Relaxed structures: VWPt6

One point defect at a time was put into VWPt6: V-on-Pt antisite (site 1 of 2); H interstitial. The perfect cell has 24 atoms. Its lattice was held, and the atoms relaxed.

A neutral V-on-Pt antisite (site 1 of 2) in VWPt6 (P-6m2), 24-atom cell, relaxed in r2SCAN:
24
Lattice="-5.4932 0 -4.5847 2.7466 4.7572 -4.5847 2.7466 -4.7572 -4.5847" pbc="T T T"
Pt -1.346 0.777 -11.462
Pt -0.015 -1.567 -11.368
V -1.35 -2.392 -9.169
Pt 1.408 -2.355 -9.173
V -0.039 -0.015 -9.161
Pt 2.732 -0.024 -9.202
Pt -2.744 -0.054 -9.14
Pt -1.36 2.403 -9.137
Pt -1.397 -3.961 -6.971
Pt -0.031 -1.58 -6.957
W -2.759 -1.594 -6.925
Pt -1.332 0.769 -6.863
Pt 1.336 0.774 -6.869
W 0.026 3.156 -6.877
W 2.747 -1.571 -6.829
Pt -4.141 0.817 -6.797
V 2.74 -4.716 -4.593
Pt -1.401 -2.38 -4.62
Pt 1.421 -2.354 -4.614
Pt -2.75 -0.042 -4.581
V -0.011 0.006 -4.585
Pt 1.36 2.404 -4.55
Pt -0.003 -1.544 -2.3
Pt -1.332 0.769 -2.306

A neutral H interstitial in VWPt6 (P-6m2), 24-atom cell, relaxed in r2SCAN:
25
Lattice="-5.4932 0 -4.5847 2.7466 4.7572 -4.5847 2.7466 -4.7572 -4.5847" pbc="T T T"
Pt 0.052 -1.583 -11.414
Pt -1.273 0.729 -11.422
Pt 1.398 0.729 -11.422
Pt -2.724 -0.076 -9.168
V 0.134 -0.017 -9.168
Pt -1.355 -2.421 -9.135
Pt 2.808 -0.082 -9.124
Pt -1.285 2.359 -9.121
Pt 1.392 2.355 -9.118
V -2.682 4.716 -9.122
H -1.418 -0.532 -8.009
W -2.733 -1.664 -6.798
Pt 0.076 -1.593 -6.812
W 2.801 -1.641 -6.845
Pt -4.099 0.727 -6.82
Pt 1.407 0.74 -6.83
Pt -1.268 0.758 -6.771
W 0.057 3.132 -6.829
Pt 1.459 -2.41 -4.542
Pt -2.69 -0.087 -4.531
V 0.069 -0.039 -4.519
Pt -1.287 2.366 -4.539
Pt 1.396 2.359 -4.538
Pt 0.056 -1.584 -2.25
Pt -1.278 0.729 -2.25
